Relaxed structures: Hf6CoSe2

In Hf6CoSe2, every Se atom was replaced by S or Te. Each began in the structure of Hf6CoSe2, and the atoms and the lattice relaxed within its symmetry.

Hf6CoSe2 (P-62m), relaxed in OFR2 (VASP):
{"group": "P-62m", "cell": {"a": 7.394, "c": 3.459}, "sites": [["Co", "1a", 0, 0, 0], ["Hf", "3f", 0, 0.5895, 0], ["Hf", "3g", 0, 0.245, 0.5], ["Se", "2d", "1/3", "2/3", 0.5]]}

Hf6CoSe2 (P-62m), relaxed in LDA (SIESTA):
{"group": "P-62m", "cell": {"a": 7.339, "c": 3.414}, "sites": [["Co", "1a", 0, 0, 0], ["Hf", "3f", 0, 0.591, 0], ["Hf", "3g", 0, 0.2447, 0.5], ["Se", "2d", "1/3", "2/3", 0.5]]}

Hf6CoS2 (P-62m), relaxed in PBEsol (our DFT code):
{"group": "P-62m", "cell": {"a": 7.2, "c": 3.442}, "sites": [["Co", "1a", 0, 0, 0], ["Hf", "3f", 0, 0.585, 0], ["Hf", "3g", 0, 0.2506, 0.5], ["S", "2d", "1/3", "2/3", 0.5]]}

Hf6CoS2 (P-62m), relaxed in r2SCAN+rVV10 (our DFT code):
{"group": "P-62m", "cell": {"a": 7.227, "c": 3.464}, "sites": [["Co", "1a", 0, 0, 0], ["Hf", "3f", 0, 0.5851, 0], ["Hf", "3g", 0, 0.2494, 0.5], ["S", "2d", "1/3", "2/3", 0.5]]}

Hf6CoS2 (P-62m), relaxed in OFR2 (VASP):
{"group": "P-62m", "cell": {"a": 7.22, "c": 3.438}, "sites": [["Co", "1a", 0, 0, 0], ["Hf", "3f", 0, 0.5853, 0], ["Hf", "3g", 0, 0.2496, 0.5], ["S", "2d", "1/3", "2/3", 0.5]]}

Hf6CoS2 (P-62m), relaxed in LDA (SIESTA):
{"group": "P-62m", "cell": {"a": 7.122, "c": 3.402}, "sites": [["Co", "1a", 0, 0, 0], ["Hf", "3f", 0, 0.5849, 0], ["Hf", "3g", 0, 0.2505, 0.5], ["S", "2d", "1/3", "2/3", 0.5]]}

Hf6CoTe2 (P-62m), relaxed in PBEsol (our DFT code):
{"group": "P-62m", "cell": {"a": 7.634, "c": 3.536}, "sites": [["Co", "1a", 0, 0, 0], ["Hf", "3f", 0, 0.6001, 0], ["Hf", "3g", 0, 0.2382, 0.5], ["Te", "2d", "1/3", "2/3", 0.5]]}

Hf6CoTe2 (P-62m), relaxed in r2SCAN+rVV10 (our DFT code):
{"group": "P-62m", "cell": {"a": 7.656, "c": 3.562}, "sites": [["Co", "1a", 0, 0, 0], ["Hf", "3f", 0, 0.5991, 0], ["Hf", "3g", 0, 0.2374, 0.5], ["Te", "2d", "1/3", "2/3", 0.5]]}

Hf6CoTe2 (P-62m), relaxed in OFR2 (VASP):
{"group": "P-62m", "cell": {"a": 7.636, "c": 3.542}, "sites": [["Co", "1a", 0, 0, 0], ["Hf", "3f", 0, 0.5998, 0], ["Hf", "3g", 0, 0.2374, 0.5], ["Te", "2d", "1/3", "2/3", 0.5]]}

Hf6CoTe2 (P-62m), relaxed in LDA (SIESTA):
{"group": "P-62m", "cell": {"a": 7.57, "c": 3.502}, "sites": [["Co", "1a", 0, 0, 0], ["Hf", "3f", 0, 0.6024, 0], ["Hf", "3g", 0, 0.2369, 0.5], ["Te", "2d", "1/3", "2/3", 0.5]]}

Hf6CoTe2 (P-62m), held on the lattice of Hf6CoSe2, relaxed in r2SCAN (our DFT code):
{"group": "P-62m", "cell": {"a": 7.438, "c": 3.494}, "sites": [["Co", "1a", 0, 0, 0], ["Hf", "3f", 0, 0.5982, 0], ["Hf", "3g", 0, 0.2398, 0.5], ["Te", "2d", "1/3", "2/3", 0.5]]}

Hf6CoTe2 (P-62m), held on the lattice of Hf6CoSe2, relaxed in PBEsol (our DFT code):
{"group": "P-62m", "cell": {"a": 7.387, "c": 3.459}, "sites": [["Co", "1a", 0, 0, 0], ["Hf", "3f", 0, 0.599, 0], ["Hf", "3g", 0, 0.241, 0.5], ["Te", "2d", "1/3", "2/3", 0.5]]}

Hf6CoTe2 (P-62m), held on the lattice of Hf6CoSe2, relaxed in r2SCAN+rVV10 (our DFT code):
{"group": "P-62m", "cell": {"a": 7.411, "c": 3.481}, "sites": [["Co", "1a", 0, 0, 0], ["Hf", "3f", 0, 0.5981, 0], ["Hf", "3g", 0, 0.2402, 0.5], ["Te", "2d", "1/3", "2/3", 0.5]]}

Hf6CoTe2 (P-62m), held on the lattice of Hf6CoSe2, relaxed in OFR2 (VASP):
{"group": "P-62m", "cell": {"a": 7.394, "c": 3.459}, "sites": [["Co", "1a", 0, 0, 0], ["Hf", "3f", 0, 0.5989, 0], ["Hf", "3g", 0, 0.2402, 0.5], ["Te", "2d", "1/3", "2/3", 0.5]]}

Hf6CoTe2 (P-62m), held on the lattice of Hf6CoSe2, relaxed in LDA (SIESTA):
{"group": "P-62m", "cell": {"a": 7.34, "c": 3.413}, "sites": [["Co", "1a", 0, 0, 0], ["Hf", "3f", 0, 0.6013, 0], ["Hf", "3g", 0, 0.2401, 0.5], ["Te", "2d", "1/3", "2/3", 0.5]]}
